Relaxed structures: CdSnSSe

In CdSnSSe, every Cd atom was replaced by Mg or Zn. Each began in the structure of CdSnSSe, and the atoms and the lattice relaxed within its symmetry.

CdSnSSe (P63mc), unstable to distortion according to a learned potential, relaxed in rev-vdW-DF2 (VASP):
{"group": "P6_3mc", "cell": {"a": 4.192, "c": 15.651}, "sites": [["Cd", "2b", "1/3", "2/3", 0.151], ["S", "2b", "1/3", "2/3", 0.9133], ["Se", "2b", "1/3", "2/3", 0.5959], ["Sn", "2b", "1/3", "2/3", 0.3397]]}

MgSnSSe (P63mc), relaxed in r2SCAN+rVV10 (VASP):
{"group": "P6_3mc", "cell": {"a": 4.058, "c": 14.849}, "sites": [["Mg", "2b", "1/3", "2/3", 0.0906], ["S", "2b", "1/3", "2/3", 0.9238], ["Se", "2b", "1/3", "2/3", 0.656], ["Sn", "2b", "1/3", "2/3", 0.3296]]}

MgSnSSe (P63mc), relaxed in rev-vdW-DF2 (VASP):
{"group": "P6_3mc", "cell": {"a": 4.08, "c": 14.869}, "sites": [["Mg", "2b", "1/3", "2/3", 0.09], ["S", "2b", "1/3", "2/3", 0.9236], ["Se", "2b", "1/3", "2/3", 0.6581], ["Sn", "2b", "1/3", "2/3", 0.3283]]}

MgSnSSe (P63mc), held on the lattice of CdSnSSe, relaxed in r2SCAN+rVV10 (VASP):
{"group": "P6_3mc", "cell": {"a": 4.147, "c": 15.656}, "sites": [["Mg", "2b", "1/3", "2/3", 0.0908], ["S", "2b", "1/3", "2/3", 0.9242], ["Se", "2b", "1/3", "2/3", 0.6484], ["Sn", "2b", "1/3", "2/3", 0.3367]]}

MgSnSSe (P63mc), held on the lattice of CdSnSSe, relaxed in rev-vdW-DF2 (VASP):
{"group": "P6_3mc", "cell": {"a": 4.193, "c": 15.643}, "sites": [["Mg", "2b", "1/3", "2/3", 0.0904], ["S", "2b", "1/3", "2/3", 0.9238], ["Se", "2b", "1/3", "2/3", 0.6502], ["Sn", "2b", "1/3", "2/3", 0.3356]]}
